Relaxed structures: GaAlBN3

One point defect at a time was put into GaAlBN3: Al-on-B antisite; Al-on-N antisite (site 1 of 3); B-on-Al antisite. The perfect cell has 36 atoms. Its lattice was held, and the atoms relaxed.

GaAlBN3 (Cc), relaxed in HSE06:
{"group": "Cc", "cell": {"a": 8.827, "b": 5.109, "c": 5.565, "beta": 120.82}, "sites": [["Al", "4a", 0.4165, 0.0888, 0.5143], ["B", "4a", 0.0781, 0.0742, 0.492], ["Ga", "4a", 0.2503, 0.4108, 0.9866], ["N", "4a", 0.0448, 0.3758, 0.4071], ["N", "4a", 0.1872, 0.0528, 0.8563], ["N", "4a", 0.4032, 0.4234, 0.3837]]}

GaAlBN3 (Cc), relaxed in PBEsol:
{"group": "Cc", "cell": {"a": 8.842, "b": 5.117, "c": 5.571, "beta": 120.75}, "sites": [["Al", "4a", 0.4164, 0.0882, 0.5145], ["B", "4a", 0.0783, 0.0741, 0.4925], ["Ga", "4a", 0.2502, 0.4112, 0.9867], ["N", "4a", 0.0452, 0.3748, 0.4076], ["N", "4a", 0.1865, 0.0529, 0.8551], ["N", "4a", 0.4034, 0.4235, 0.3836]]}

GaAlBN3 (Cc), relaxed in r2SCAN:
{"group": "Cc", "cell": {"a": 8.838, "b": 5.114, "c": 5.591, "beta": 120.8}, "sites": [["Al", "4a", 0.4167, 0.0884, 0.514], ["B", "4a", 0.0775, 0.0745, 0.49], ["Ga", "4a", 0.2505, 0.4111, 0.9881], ["N", "4a", 0.0444, 0.3763, 0.4055], ["N", "4a", 0.1879, 0.0532, 0.8583], ["N", "4a", 0.4029, 0.4236, 0.3841]]}

A neutral Al-on-B antisite in GaAlBN3 (Cc), 36-atom cell, relaxed in HSE06:
36
Lattice="-2.8966 0 4.7512 5.93 0 4.8362 4.4133 7.6633 0.0425" pbc="T T T"
N 2.441 2.19 1.839
N 5.031 7.394 1.756
N 3.655 4.469 2.015
Ga 0.812 2.974 2.347
B -0.742 0.385 2.354
B 3.679 2.924 2.389
Ga 5.188 5.571 2.411
Al 2.177 0.503 2.456
Al 2.224 5.554 2.458
N -0.834 0.276 4.068
N 3.59 2.806 4.104
N 1.001 2.948 4.238
N 5.407 0.393 4.283
N 2.191 0.642 4.326
N 8.01 5.372 4.339
N 5.424 5.501 4.321
N 2.165 5.75 4.328
N 6.595 3.175 4.376
Ga -0.655 2.106 4.702
Ga 3.738 4.639 4.701
B 2.229 2.167 4.76
Ga 8.171 7.238 4.831
B 2.225 7.282 4.751
Al 5.153 2.106 4.898
Al 0.771 4.643 4.906
B 6.676 4.698 4.866
Al 5.155 7.245 4.861
N 2.123 2.268 6.477
N 6.7 4.738 6.474
N 3.785 4.617 6.572
N 5.152 7.223 6.706
N 8.372 7.284 6.711
N 5.142 1.921 6.772
Ga 2.325 0.491 7.14
Al 5.208 5.485 7.221
Al 3.659 2.966 7.259

A neutral Al-on-B antisite in GaAlBN3 (Cc), 36-atom cell, relaxed in PBEsol:
36
Lattice="-2.898 0 4.7582 5.9432 0 4.8496 4.4206 7.6752 0.0457" pbc="T T T"
N 2.448 2.196 1.844
N 5.038 7.405 1.756
N 3.665 4.471 2.024
B -0.741 0.385 2.36
B 3.687 2.928 2.398
Ga 0.812 2.978 2.354
Ga 5.198 5.579 2.42
Al 2.18 0.503 2.463
Al 2.229 5.561 2.465
N -0.835 0.277 4.07
N 3.597 2.81 4.109
N 1.008 2.951 4.247
N 5.421 0.392 4.295
N 2.199 0.647 4.337
N 5.439 5.507 4.333
N 2.173 5.765 4.34
N 6.611 3.184 4.39
N 8.023 5.381 4.355
Ga -0.654 2.11 4.712
Ga 3.746 4.648 4.71
B 2.237 2.17 4.774
B 2.232 7.293 4.765
Ga 8.186 7.251 4.845
Al 5.164 2.112 4.912
Al 0.776 4.653 4.918
B 6.691 4.704 4.881
Al 5.166 7.257 4.874
N 2.128 2.271 6.485
N 6.716 4.741 6.486
N 3.794 4.623 6.583
N 5.167 7.235 6.723
N 8.393 7.297 6.729
N 5.158 1.919 6.791
Ga 2.335 0.491 7.156
Al 5.222 5.492 7.241
Al 3.67 2.967 7.276

A neutral Al-on-B antisite in GaAlBN3 (Cc), 36-atom cell, relaxed in r2SCAN:
36
Lattice="-2.9048 0 4.7769 5.9331 0 4.8541 4.419 7.6705 0.0386" pbc="T T T"
N 2.439 2.192 1.848
N 5.037 7.398 1.77
N 3.659 4.476 2.011
B -0.744 0.386 2.359
B 3.682 2.929 2.389
Ga 0.808 2.976 2.362
Ga 5.191 5.574 2.426
Al 2.18 0.501 2.465
Al 2.228 5.556 2.466
N -0.838 0.279 4.095
N 3.592 2.812 4.128
N 5.407 0.392 4.299
N 2.19 0.64 4.338
N 0.994 2.95 4.257
N 8.018 5.38 4.35
N 5.422 5.505 4.339
N 2.166 5.752 4.339
N 6.601 3.175 4.386
Ga -0.662 2.109 4.733
Ga 3.737 4.645 4.732
B 2.229 2.167 4.773
B 2.224 7.286 4.76
Al 5.158 2.109 4.916
Al 0.769 4.65 4.926
B 6.679 4.702 4.883
Ga 8.176 7.246 4.852
Al 5.159 7.253 4.88
N 2.121 2.268 6.514
N 6.702 4.742 6.502
N 3.782 4.624 6.605
N 5.153 7.23 6.728
N 8.374 7.29 6.736
N 5.143 1.926 6.793
Ga 2.32 0.49 7.177
Al 3.66 2.969 7.29
Al 5.209 5.492 7.253

A neutral Al-on-N antisite (site 1 of 3) in GaAlBN3 (Cc), 36-atom cell, relaxed in HSE06:
36
Lattice="-2.8966 0 4.7512 5.93 0 4.8362 4.4133 7.6633 0.0425" pbc="T T T"
N 5.018 7.244 1.713
N 2.449 2.233 2.011
N 3.639 4.473 2.034
B -0.667 0.33 2.053
Al 2.115 0.471 2.435
Ga 0.773 3.038 2.404
B 3.684 2.948 2.498
Ga 5.218 5.5 2.476
Al 2.187 5.565 2.462
Al -1.255 0.484 3.875
N 3.64 2.792 4.15
N 8.008 5.384 4.151
N 2.124 0.646 4.345
N 1.051 2.996 4.286
N 5.396 5.548 4.336
N 2.145 5.575 4.345
N 6.618 3.319 4.367
Ga 8.154 7.223 4.619
Al 5.271 2.12 4.805
B 2.244 2.18 4.773
Ga 3.776 4.622 4.785
B 6.629 4.779 4.817
Ga -0.592 2.31 4.907
Al 0.702 4.643 4.907
B 2.146 6.914 5.008
Al 5.083 7.228 4.987
N 2.17 2.286 6.545
N 8.374 7.238 6.495
N 5.217 1.947 6.612
N 6.546 4.856 6.559
N 3.967 4.731 6.666
N 5.148 7.052 6.868
Ga 2.35 0.441 7.025
Al 3.789 3 7.246
B 5.198 5.479 7.213
N 2.731 0.339 8.987

A neutral Al-on-N antisite (site 1 of 3) in GaAlBN3 (Cc), 36-atom cell, relaxed in PBEsol:
36
Lattice="-2.898 0 4.7582 5.9432 0 4.8496 4.4206 7.6752 0.0457" pbc="T T T"
N 5.012 7.265 1.72
N 2.462 2.247 2.012
N 3.656 4.482 2.041
B -0.687 0.35 2.052
Al 2.123 0.475 2.421
Ga 0.78 3.042 2.408
B 3.699 2.958 2.505
Ga 5.233 5.514 2.487
Al 2.195 5.576 2.464
Al -1.236 0.452 3.909
N 3.649 2.802 4.157
N 8.022 5.386 4.162
N 2.14 0.658 4.341
N 1.055 2.989 4.294
N 2.152 5.587 4.349
N 5.415 5.558 4.35
N 6.633 3.334 4.381
Ga 8.156 7.232 4.626
Al 5.289 2.122 4.811
B 2.257 2.182 4.781
Ga 3.789 4.637 4.8
B 6.648 4.788 4.835
Ga -0.603 2.309 4.909
Al 0.703 4.644 4.915
B 2.066 6.924 5.019
Al 5.13 7.247 5.01
N 8.391 7.26 6.509
N 5.241 1.943 6.625
N 2.178 2.289 6.558
N 6.561 4.862 6.57
N 3.982 4.739 6.683
N 5.17 7.054 6.895
Ga 2.363 0.443 7.057
B 5.216 5.484 7.233
Al 3.808 2.995 7.268
N 2.731 0.322 9.02

A neutral Al-on-N antisite (site 1 of 3) in GaAlBN3 (Cc), 36-atom cell, relaxed in r2SCAN:
36
Lattice="-2.9048 0 4.7769 5.9331 0 4.8541 4.419 7.6705 0.0386" pbc="T T T"
N 5.024 7.25 1.719
N 2.448 2.239 2.015
N 3.642 4.483 2.033
B -0.669 0.329 2.075
Al 2.125 0.47 2.439
Ga 0.77 3.039 2.417
B 3.685 2.954 2.502
Ga 5.221 5.504 2.488
Al 2.187 5.566 2.474
Al -1.264 0.477 3.902
N 3.641 2.801 4.168
N 8.017 5.394 4.168
N 1.043 2.994 4.305
N 2.133 0.646 4.35
N 6.622 3.321 4.377
N 2.142 5.576 4.362
N 5.397 5.553 4.35
Ga 8.164 7.232 4.649
Al 5.271 2.127 4.827
B 2.244 2.181 4.777
Ga 3.777 4.63 4.812
B 6.635 4.782 4.822
Ga -0.599 2.299 4.931
Al 0.697 4.644 4.928
B 2.146 6.914 5.036
Al 5.096 7.243 4.997
N 8.374 7.246 6.53
N 5.216 1.954 6.638
N 2.168 2.287 6.584
N 6.548 4.858 6.593
N 3.962 4.737 6.695
N 5.151 7.06 6.88
Ga 2.341 0.443 7.067
B 5.2 5.487 7.236
Al 3.786 3.005 7.278
N 2.717 0.345 9.029

A neutral B-on-Al antisite in GaAlBN3 (Cc), 36-atom cell, relaxed in HSE06:
36
Lattice="-2.8966 0 4.7512 5.93 0 4.8362 4.4133 7.6633 0.0425" pbc="T T T"
N 5.042 7.378 1.718
N 2.427 2.162 1.876
N 3.638 4.472 2.008
B -0.685 0.356 2.327
Ga 0.793 3.021 2.341
B 3.662 2.919 2.402
Ga 5.216 5.586 2.422
Al 2.183 0.425 2.451
Al 2.192 5.568 2.491
N 3.563 2.789 4.141
N -0.664 0.175 4.178
N 0.972 2.948 4.245
N 8.003 5.423 4.151
N 5.394 5.695 4.339
N 2.043 0.517 4.373
N 6.563 3.238 4.397
N 2.179 5.728 4.36
Ga -0.642 2.052 4.722
B 2.167 2.145 4.791
Ga 3.772 4.681 4.756
B 6.639 4.814 4.823
B 2.275 7.246 4.792
Ga 8.167 7.23 4.806
Al 5.154 2.1 4.9
Al 0.726 4.662 4.866
B 5.176 7.182 4.885
N 2.123 2.271 6.494
N 6.555 4.861 6.527
N 5.149 7.047 6.561
N 3.958 4.72 6.655
N 8.402 7.274 6.705
N 5.153 1.906 6.795
Ga 2.303 0.435 7.09
B 5.198 5.517 7.099
Al 3.696 3.003 7.274
N 2.555 0.394 9.006

A neutral B-on-Al antisite in GaAlBN3 (Cc), 36-atom cell, relaxed in PBEsol:
36
Lattice="-2.898 0 4.7582 5.9432 0 4.8496 4.4206 7.6752 0.0457" pbc="T T T"
N 5.051 7.388 1.721
N 2.433 2.167 1.881
N 3.647 4.473 2.016
B -0.681 0.355 2.337
Ga 0.794 3.026 2.347
B 3.67 2.922 2.41
Ga 5.225 5.592 2.43
Al 2.19 0.422 2.459
Al 2.197 5.572 2.498
N 3.567 2.789 4.146
N -0.661 0.175 4.182
N 8.017 5.436 4.152
N 0.977 2.951 4.254
N 2.045 0.52 4.386
N 6.575 3.254 4.412
N 2.189 5.741 4.373
N 5.408 5.708 4.351
Ga -0.645 2.059 4.73
B 2.171 2.144 4.802
Ga 3.781 4.686 4.768
B 6.651 4.824 4.836
Ga 8.185 7.246 4.821
B 2.286 7.258 4.805
Al 5.164 2.107 4.916
Al 0.729 4.673 4.876
B 5.191 7.196 4.899
N 2.127 2.272 6.502
N 6.568 4.87 6.538
N 5.164 7.056 6.572
N 3.972 4.728 6.671
N 8.424 7.286 6.724
N 5.167 1.903 6.816
Ga 2.312 0.433 7.108
B 5.212 5.527 7.121
Al 3.704 3.004 7.292
N 2.574 0.395 9.026

A neutral B-on-Al antisite in GaAlBN3 (Cc), 36-atom cell, relaxed in r2SCAN:
36
Lattice="-2.9048 0 4.7769 5.9331 0 4.8541 4.419 7.6705 0.0386" pbc="T T T"
N 5.047 7.382 1.726
N 2.427 2.165 1.885
N 3.642 4.48 2.007
B -0.689 0.361 2.311
B 3.665 2.925 2.403
Ga 0.791 3.021 2.361
Ga 5.218 5.591 2.436
Al 2.185 0.424 2.46
Al 2.195 5.572 2.499
N -0.67 0.177 4.218
N 3.565 2.795 4.165
N 8.009 5.427 4.184
N 0.966 2.95 4.267
N 2.043 0.518 4.385
N 6.57 3.237 4.404
N 2.179 5.73 4.372
N 5.393 5.697 4.356
Ga -0.65 2.055 4.753
B 2.165 2.147 4.808
Ga 3.769 4.685 4.781
B 6.647 4.816 4.836
Ga 8.169 7.238 4.823
B 2.276 7.25 4.809
Al 5.158 2.105 4.914
Al 0.725 4.668 4.89
B 5.175 7.19 4.903
N 2.122 2.272 6.529
N 6.557 4.862 6.561
N 5.152 7.056 6.591
N 3.954 4.727 6.684
N 8.403 7.282 6.727
N 5.155 1.911 6.811
Ga 2.3 0.435 7.13
B 5.2 5.523 7.112
Al 3.698 3.005 7.305
N 2.548 0.394 9.049
